Relaxed structures: TlIn4I5

Films of TlIn4I5 with (100) faces were cut to different thicknesses. Each has the bulk's composition, and bare surfaces. Indices refer to the conventional cell of the ordered crystal (Immm). On the cubic axes of the simpler crystal in which In and Tl aren't told apart, (100) is of the type {110}. The in-plane lattice was held at the bulk's, and all atoms relaxed.

The (100) surface of TlIn4I5 (Immm), 4.8 Å film, relaxed in HSE06:
20
Lattice="24.9184 0 0 0 7.0467 0 0 0 15.4105" pbc="T T F"
In 2.55 3.523 6.519
In 7.421 3.523 6.488
In 17.497 3.523 6.488
In 22.368 3.523 6.519
Tl 12.459 3.523 6.567
I 2.619 0 6.795
I 7.461 0 6.761
I 12.459 0 6.836
I 17.457 0 6.761
I 22.299 0 6.795
I 0 3.523 8.574
I 4.998 3.523 8.65
I 9.84 3.523 8.615
I 15.078 3.523 8.615
I 19.92 3.523 8.65
Tl 0 0 8.844
In 5.038 0 8.922
In 9.909 0 8.892
In 15.01 0 8.892
In 19.881 0 8.922

The (100) surface of TlIn4I5 (Immm), 4.8 Å film, relaxed in PBEsol:
20
Lattice="24.1162 0 0 0 6.8164 0 0 0 15.4105" pbc="T T F"
In 7.175 3.408 6.523
In 16.941 3.408 6.523
In 2.471 3.408 6.561
Tl 12.058 3.408 6.574
In 21.646 3.408 6.561
I 7.216 0 6.705
I 16.9 0 6.705
I 2.517 0 6.767
I 12.058 0 6.793
I 21.599 0 6.767
I 0 3.408 8.618
I 9.541 3.408 8.644
I 14.576 3.408 8.644
I 4.842 3.408 8.705
I 19.274 3.408 8.705
Tl 0 0 8.837
In 9.588 0 8.85
In 14.529 0 8.85
In 4.883 0 8.887
In 19.233 0 8.887

The (100) surface of TlIn4I5 (Immm), 4.8 Å film, relaxed in r2SCAN:
20
Lattice="24.7139 0 0 0 6.9895 0 0 0 15.4105" pbc="T T F"
In 7.352 3.495 6.42
In 17.361 3.495 6.42
In 2.525 3.495 6.463
Tl 12.357 3.495 6.489
In 22.189 3.495 6.463
I 7.399 0 6.831
I 17.315 0 6.831
I 2.606 0 6.872
I 12.357 0 6.886
I 22.108 0 6.872
I 0 3.495 8.524
I 9.751 3.495 8.538
I 14.963 3.495 8.538
I 4.958 3.495 8.579
I 19.756 3.495 8.579
Tl 0 0 8.922
In 9.832 0 8.947
In 14.882 0 8.947
In 5.005 0 8.99
In 19.709 0 8.99

The (100) surface of TlIn4I5 (Immm), 7.2 Å film, relaxed in HSE06:
30
Lattice="24.9184 0 0 0 7.0467 0 0 0 17.821" pbc="T T F"
I 2.504 0 6.479
I 7.466 0 6.51
I 12.459 0 6.481
I 17.452 0 6.51
I 22.415 0 6.479
In 2.485 3.523 6.538
In 22.433 3.523 6.538
In 7.433 3.523 6.551
Tl 12.459 3.523 6.554
In 17.485 3.523 6.551
Tl 0 0 8.91
In 4.969 0 8.91
In 9.952 0 8.91
In 14.967 0 8.91
In 19.95 0 8.91
I 0 3.523 8.91
I 4.945 3.523 8.91
I 9.875 3.523 8.91
I 15.043 3.523 8.91
I 19.973 3.523 8.91
I 2.504 0 11.342
I 7.466 0 11.311
I 12.459 0 11.34
I 17.452 0 11.311
I 22.415 0 11.342
In 2.485 3.523 11.283
In 7.433 3.523 11.27
Tl 12.459 3.523 11.267
In 17.485 3.523 11.27
In 22.433 3.523 11.283

The (100) surface of TlIn4I5 (Immm), 7.2 Å film, relaxed in PBEsol:
30
Lattice="24.1162 0 0 0 6.8164 0 0 0 17.821" pbc="T T F"
I 2.426 0 6.526
I 12.058 0 6.535
I 21.69 0 6.526
I 7.226 0 6.554
I 16.89 0 6.554
In 2.405 3.408 6.596
In 7.196 3.408 6.608
Tl 12.058 3.408 6.608
In 16.92 3.408 6.608
In 21.711 3.408 6.596
Tl 0 0 8.91
In 4.814 0 8.91
In 9.641 0 8.91
In 14.475 0 8.91
In 19.302 0 8.91
I 0 3.408 8.91
I 4.791 3.408 8.91
I 9.576 3.408 8.91
I 14.54 3.408 8.91
I 19.325 3.408 8.91
In 2.405 3.408 11.225
In 7.196 3.408 11.213
Tl 12.058 3.408 11.213
In 16.92 3.408 11.213
In 21.711 3.408 11.225
I 2.426 0 11.295
I 7.226 0 11.267
I 12.058 0 11.286
I 16.89 0 11.267
I 21.69 0 11.295

The (100) surface of TlIn4I5 (Immm), 7.2 Å film, relaxed in r2SCAN:
30
Lattice="24.7139 0 0 0 6.9895 0 0 0 17.821" pbc="T T F"
I 2.486 0 6.497
I 7.408 0 6.532
I 12.357 0 6.487
I 17.306 0 6.532
I 22.228 0 6.497
In 2.462 3.495 6.543
In 22.252 3.495 6.543
In 7.359 3.495 6.554
Tl 12.357 3.495 6.575
In 17.355 3.495 6.554
Tl 0 0 8.91
In 4.928 0 8.91
In 9.871 0 8.91
In 14.843 0 8.91
In 19.786 0 8.91
I 0 3.495 8.91
I 4.895 3.495 8.91
I 9.765 3.495 8.91
I 14.949 3.495 8.91
I 19.819 3.495 8.91
Tl 12.357 3.495 11.246
I 2.486 0 11.324
I 7.408 0 11.289
I 12.357 0 11.334
I 17.306 0 11.289
I 22.228 0 11.324
In 2.462 3.495 11.278
In 7.359 3.495 11.267
In 17.355 3.495 11.267
In 22.252 3.495 11.278

The (100) surface of TlIn4I5 (Immm), 9.6 Å film, relaxed in HSE06:
40
Lattice="24.9184 0 0 0 7.0467 0 0 0 20.2314" pbc="T T F"
In 2.484 3.523 6.395
In 7.459 3.523 6.399
Tl 12.459 3.523 6.381
In 17.459 3.523 6.399
In 22.435 3.523 6.395
I 2.544 0 6.589
I 7.491 0 6.569
I 12.459 0 6.591
I 17.427 0 6.569
I 22.375 0 6.589
I 4.976 3.523 8.537
I 19.943 3.523 8.537
I 0 3.523 8.569
I 9.929 3.523 8.573
I 14.989 3.523 8.573
Tl 0 0 8.816
In 4.996 0 8.755
In 9.948 0 8.767
In 14.971 0 8.767
In 19.922 0 8.755
Tl 12.459 3.523 11.415
In 2.512 3.523 11.464
In 7.463 3.523 11.476
In 17.456 3.523 11.476
In 22.407 3.523 11.464
I 2.53 0 11.658
I 7.484 0 11.694
I 12.459 0 11.663
I 17.435 0 11.694
I 22.389 0 11.658
I 0 3.523 13.641
I 9.916 3.523 13.642
I 15.003 3.523 13.642
I 4.968 3.523 13.663
I 19.95 3.523 13.663
In 5 0 13.832
In 9.975 0 13.837
In 14.943 0 13.837
In 19.919 0 13.832
Tl 0 0 13.851

The (100) surface of TlIn4I5 (Immm), 9.6 Å film, relaxed in PBEsol:
40
Lattice="24.1162 0 0 0 6.8164 0 0 0 20.2314" pbc="T T F"
Tl 12.058 3.408 6.517
I 2.455 0 6.641
I 7.239 0 6.642
I 12.058 0 6.637
I 16.877 0 6.642
I 21.662 0 6.641
In 2.409 3.408 6.554
In 7.206 3.408 6.561
In 16.91 3.408 6.561
In 21.707 3.408 6.554
I 0 3.408 8.728
I 4.81 3.408 8.727
I 9.615 3.408 8.718
I 14.501 3.408 8.718
I 19.306 3.408 8.727
In 4.831 0 8.833
In 9.641 0 8.832
In 14.475 0 8.832
In 19.285 0 8.833
Tl 0 0 8.866
In 2.417 3.408 11.399
In 7.227 3.408 11.399
Tl 12.058 3.408 11.365
In 16.889 3.408 11.399
In 21.699 3.408 11.399
I 2.443 0 11.513
I 7.248 0 11.505
I 12.058 0 11.504
I 16.868 0 11.505
I 21.673 0 11.513
I 0 3.408 13.594
I 4.819 3.408 13.589
I 9.604 3.408 13.59
I 14.513 3.408 13.59
I 19.298 3.408 13.589
Tl 0 0 13.715
In 4.852 0 13.67
In 9.649 0 13.678
In 14.467 0 13.678
In 19.265 0 13.67

The (100) surface of TlIn4I5 (Immm), 9.6 Å film, relaxed in r2SCAN:
40
Lattice="24.7139 0 0 0 6.9895 0 0 0 20.2314" pbc="T T F"
Tl 12.357 3.495 6.341
In 2.451 3.495 6.352
In 7.403 3.495 6.359
In 17.311 3.495 6.359
In 22.262 3.495 6.352
I 7.44 0 6.638
I 17.274 0 6.638
I 2.531 0 6.684
I 12.357 0 6.683
I 22.182 0 6.684
I 0 3.495 8.524
I 4.934 3.495 8.466
I 9.846 3.495 8.535
I 14.868 3.495 8.535
I 19.78 3.495 8.466
In 4.967 0 8.815
In 9.858 0 8.838
In 14.856 0 8.838
In 19.746 0 8.815
Tl 0 0 8.919
Tl 12.357 3.495 11.312
In 2.499 3.495 11.394
In 7.39 3.495 11.416
In 17.324 3.495 11.416
In 22.215 3.495 11.394
I 2.511 0 11.697
I 12.357 0 11.708
I 22.203 0 11.697
I 7.423 0 11.766
I 17.291 0 11.766
I 0 3.495 13.548
I 9.825 3.495 13.547
I 14.888 3.495 13.547
I 4.917 3.495 13.593
I 19.797 3.495 13.593
Tl 0 0 13.89
In 4.954 0 13.873
In 9.906 0 13.88
In 14.808 0 13.88
In 19.76 0 13.873
